Tetragonal BaSrCaMg from first principles

This crystal was built from BaCa2Mg (P4mm) by making a 1 + 1 superlattice of Ca and Sr (100) planes (on the ordered crystal's own axes).

Method
We optimised the atoms and lattice with plane-wave PBEsol in our DFT code, keeping the symmetry. For comparison we relaxed it with the hybrid HSE06 (our DFT code), the machine-learned potential MACE-MPA-0 and r2SCAN (our DFT code).

Computing times, on virtual CPUs of a shared AMD EPYC server
Method | k-points | One run
PBEsol (our DFT code) | 8×8×4 | 28 s on 1 CPU
r2SCAN (our DFT code) | 8×8×4 | 30 s on 1 CPU
OFR2 (VASP) | 8×8×4 | not given
HSE06 (our DFT code) | 8×8×4 | 64 s on 4 CPUs
MACE-MPA-0 | n/a | under 1 s on 1 CPU
One run is the wall time to compute the 4-atom cell from scratch, at fixed geometry with those k-points, plus any analysis of its bands, orbitals and charges, which differs between methods.

PBEsol: This metal's shear constants change too much with the k-mesh or smearing to give. HSE06 tends to make a metal's bands too wide and its moments too large, so a GGA is often nearer to measurement. The density of states is a broadened average over interpolated bands, and can be 20% or more from the value at the Fermi level itself.

Structure
The crystal is tetragonal (P4mm). Its primitive cell in extended XYZ format, in Å:
4
Lattice="-4.1487 0 0 0 0 -4.1487 0 -9.8945 0" pbc="T T T"
Mg -2.074 -2.245 -2.074
Sr 0 -4.262 0
Ca -2.074 -6.989 -2.074
Ba 0 -0.025 0

Properties
Formation energy (eV/atom): PBEsol gives −0.019, HSE06 gives −0.019, MACE-MPA-0 gives −0.014, r2SCAN gives −0.013
Volume per atom (Å³): PBEsol gives 42.57, HSE06 gives 46.23, MACE-MPA-0 gives 44.57, r2SCAN gives 45.72
Bulk modulus (GPa): PBEsol gives 16, HSE06 gives 15, MACE-MPA-0 gives 16, r2SCAN gives 15
Density of states within 0.4 eV of E_F (states/eV per atom): PBEsol gives 1.17, HSE06 gives 0.94, r2SCAN gives 1.08

It has no band gap in PBEsol. It has none in HSE06 either. Local-orbital WC in the program SIESTA has no result, as it relaxes the crystal to another structure. Local-orbital rev-vdW-DF2 in the program CP2K has no result, as it failed a test of convergence.

Stability
At 0 K, PBEsol finds no imaginary vibration at the zone centre.